Relaxed structures: MgPt4PdSb

One point defect at a time was put into MgPt4PdSb: Pd-on-Mg antisite; Pd-on-Sb antisite; Pt vacancy. The perfect cell has 28 atoms. Its lattice was held, and the atoms relaxed.

A neutral Pd-on-Mg antisite in MgPt4PdSb (P4/mmm), 28-atom cell, relaxed in r2SCAN:
{"group": "I4/mmm", "cell": {"a": 7.92, "c": 15.083}, "sites": [["Mg", "2b", 0, 0, 0.5], ["Mg", "4c", 0, 0.5, 0], ["Pd", "2a", 0, 0, 0], ["Pd", "8h", 0.2498, 0.2498, 0], ["Pt", "16n", 0, 0.2483, 0.1302], ["Pt", "16n", 0, 0.2502, 0.3691], ["Sb", "8f", 0.25, 0.25, 0.25]]}

A neutral Pd-on-Mg antisite in MgPt4PdSb (P4/mmm), 28-atom cell, relaxed in PBEsol:
{"group": "I4/mmm", "cell": {"a": 7.864, "c": 15.079}, "sites": [["Mg", "2b", 0, 0, 0.5], ["Mg", "4c", 0, 0.5, 0], ["Pd", "2a", 0, 0, 0], ["Pd", "8h", 0.2496, 0.2496, 0], ["Pt", "16n", 0, 0.248, 0.1294], ["Pt", "16n", 0, 0.2503, 0.3694], ["Sb", "8f", 0.25, 0.25, 0.25]]}

A neutral Pd-on-Sb antisite in MgPt4PdSb (P4/mmm), 28-atom cell, relaxed in r2SCAN:
{"group": "I4/mmm", "cell": {"a": 7.92, "c": 15.083}, "sites": [["Mg", "8f", 0.25, 0.25, 0.25], ["Pd", "2b", 0, 0, 0.5], ["Pd", "4d", 0, 0.5, 0.25], ["Pd", "4e", 0, 0, 0.2494], ["Pt", "16n", 0, 0.248, 0.38], ["Pt", "16n", 0, 0.2502, 0.1195], ["Sb", "2a", 0, 0, 0], ["Sb", "4c", 0, 0.5, 0]]}

A neutral Pd-on-Sb antisite in MgPt4PdSb (P4/mmm), 28-atom cell, relaxed in PBEsol:
{"group": "I4/mmm", "cell": {"a": 7.864, "c": 15.079}, "sites": [["Mg", "8f", 0.25, 0.25, 0.25], ["Pd", "2b", 0, 0, 0.5], ["Pd", "4d", 0, 0.5, 0.25], ["Pd", "4e", 0, 0, 0.2494], ["Pt", "16n", 0, 0.2477, 0.3801], ["Pt", "16n", 0, 0.2503, 0.1201], ["Sb", "2a", 0, 0, 0], ["Sb", "4c", 0, 0.5, 0]]}

A neutral Pt vacancy in MgPt4PdSb (P4/mmm), 28-atom cell, relaxed in r2SCAN:
27
Lattice="0 7.9204 0 -7.9204 0 0 3.9602 3.9602 7.5417" pbc="T T T"
Mg 0 0.011 0.015
Pd -5.972 1.98 0.041
Pd -1.949 1.98 0.041
Mg 0 3.95 0.015
Pd -5.946 5.94 0.001
Pd -1.974 5.94 0.001
Pt -3.96 1.98 1.962
Pt -5.943 3.942 1.976
Pt -1.977 3.942 1.976
Pt -3.96 5.94 1.983
Pt 0 5.94 1.955
Pt -5.943 7.938 1.976
Pt -1.977 7.938 1.976
Sb -1.928 1.98 3.726
Sb 1.928 1.98 3.726
Sb -1.967 5.94 3.78
Sb 1.967 5.94 3.78
Pt -3.96 9.9 5.509
Pt 0 9.9 5.544
Pt -1.984 3.959 5.573
Pt 1.984 3.959 5.573
Pt -3.96 5.94 5.598
Pt 0 5.94 5.582
Pt -1.984 7.921 5.573
Pt 1.984 7.921 5.573
Mg 0 7.922 7.541
Mg 0 11.879 7.541

A neutral Pt vacancy in MgPt4PdSb (P4/mmm), 28-atom cell, relaxed in PBEsol:
27
Lattice="0 7.8636 0 -7.8636 0 0 3.9318 3.9318 7.5393" pbc="T T T"
Mg 0 0.019 0.021
Pd -5.922 1.966 0.036
Pd -1.942 1.966 0.036
Mg 0 3.912 0.021
Pd -5.907 5.898 0
Pd -1.956 5.898 0
Pt 0 5.898 1.949
Pt -3.932 1.966 1.958
Pt -5.896 3.918 1.967
Pt -1.967 3.918 1.967
Pt -3.932 5.898 1.977
Pt -5.896 7.878 1.967
Pt -1.967 7.878 1.967
Sb -1.911 1.966 3.724
Sb 1.911 1.966 3.724
Sb -1.952 5.898 3.78
Sb 1.952 5.898 3.78
Pt -3.932 9.829 5.515
Pt -1.97 3.93 5.578
Pt 1.97 3.93 5.578
Pt -3.932 5.898 5.598
Pt 0 5.898 5.587
Pt -1.97 7.866 5.578
Pt 1.97 7.866 5.578
Pt 0 9.829 5.554
Mg 0 7.866 7.536
Mg 0 11.793 7.536
